Relaxed structures: Ag5Pb2O6

In Ag5Pb2O6, one Pb atom in 4 was replaced by Al, In or Sb. All runs used one cell of 26 atoms, in which the atoms and the lattice relaxed.

Al substituting for Pb in Ag5Pb2O6 (P-31m), 1 in 4, relaxed in r2SCAN (VASP):
{"group": "P312", "cell": {"a": 5.787, "c": 12.805}, "sites": [["Ag", "2h", "1/3", "2/3", 0.1193], ["Ag", "2h", "1/3", "2/3", 0.3432], ["Ag", "6l", 0.3303, 0.165, 0.7568], ["Al", "1a", 0, 0, 0], ["O", "6l", 0.2993, 0.0389, 0.9139], ["O", "6l", 0.3344, 0.0458, 0.4006], ["Pb", "1b", 0, 0, 0.5], ["Pb", "1e", "2/3", "1/3", 0], ["Pb", "1f", "2/3", "1/3", 0.5]]}

Al substituting for Pb in Ag5Pb2O6 (P-31m), 1 in 4, relaxed in PBEsol (VASP):
{"group": "P312", "cell": {"a": 5.754, "c": 12.705}, "sites": [["Ag", "2h", "1/3", "2/3", 0.1184], ["Ag", "2h", "1/3", "2/3", 0.3386], ["Ag", "6l", 0.3303, 0.1646, 0.7566], ["Al", "1a", 0, 0, 0], ["O", "6l", 0.2989, 0.0362, 0.913], ["O", "6l", 0.3345, 0.0419, 0.3994], ["Pb", "1b", 0, 0, 0.5], ["Pb", "1e", "2/3", "1/3", 0], ["Pb", "1f", "2/3", "1/3", 0.5]]}

In substituting for Pb in Ag5Pb2O6 (P-31m), 1 in 4, relaxed in r2SCAN (VASP):
{"group": "P312", "cell": {"a": 5.904, "c": 12.864}, "sites": [["Ag", "2h", "1/3", "2/3", 0.1281], ["Ag", "2h", "1/3", "2/3", 0.3536], ["Ag", "6l", 0.3328, 0.1631, 0.2476], ["In", "1a", 0, 0, 0], ["O", "6l", 0.3303, 0.0452, 0.9061], ["O", "6l", 0.3333, 0.0437, 0.4034], ["Pb", "1b", 0, 0, 0.5], ["Pb", "1e", "2/3", "1/3", 0], ["Pb", "1f", "2/3", "1/3", 0.5]]}

In substituting for Pb in Ag5Pb2O6 (P-31m), 1 in 4, relaxed in PBEsol (VASP):
{"group": "P312", "cell": {"a": 5.864, "c": 12.773}, "sites": [["Ag", "2h", "1/3", "2/3", 0.1276], ["Ag", "2h", "1/3", "2/3", 0.3484], ["Ag", "6l", 0.3327, 0.1642, 0.248], ["In", "1a", 0, 0, 0], ["O", "6l", 0.3292, 0.0419, 0.905], ["O", "6l", 0.3334, 0.0399, 0.4023], ["Pb", "1b", 0, 0, 0.5], ["Pb", "1e", "2/3", "1/3", 0], ["Pb", "1f", "2/3", "1/3", 0.5]]}

Sb substituting for Pb in Ag5Pb2O6 (P-31m), 1 in 4, relaxed in r2SCAN (VASP):
{"group": "P312", "cell": {"a": 6.035, "c": 12.564}, "sites": [["Ag", "2h", "1/3", "2/3", 0.1257], ["Ag", "2h", "1/3", "2/3", 0.3647], ["Ag", "6l", 0.3276, 0.1624, 0.2458], ["O", "6l", 0.2756, 0.0064, 0.9083], ["O", "6l", 0.3376, 0.044, 0.4028], ["Pb", "1b", 0, 0, 0.5], ["Pb", "1e", "2/3", "1/3", 0], ["Pb", "1f", "2/3", "1/3", 0.5], ["Sb", "1a", 0, 0, 0]]}

Sb substituting for Pb in Ag5Pb2O6 (P-31m), 1 in 4, relaxed in PBEsol (VASP):
{"group": "P312", "cell": {"a": 5.983, "c": 12.509}, "sites": [["Ag", "2h", "1/3", "2/3", 0.1282], ["Ag", "2h", "1/3", "2/3", 0.3592], ["Ag", "6l", 0.3274, 0.1635, 0.2463], ["O", "6l", 0.2804, 0.0076, 0.9072], ["O", "6l", 0.3373, 0.0408, 0.4017], ["Pb", "1b", 0, 0, 0.5], ["Pb", "1e", "2/3", "1/3", 0], ["Pb", "1f", "2/3", "1/3", 0.5], ["Sb", "1a", 0, 0, 0]]}
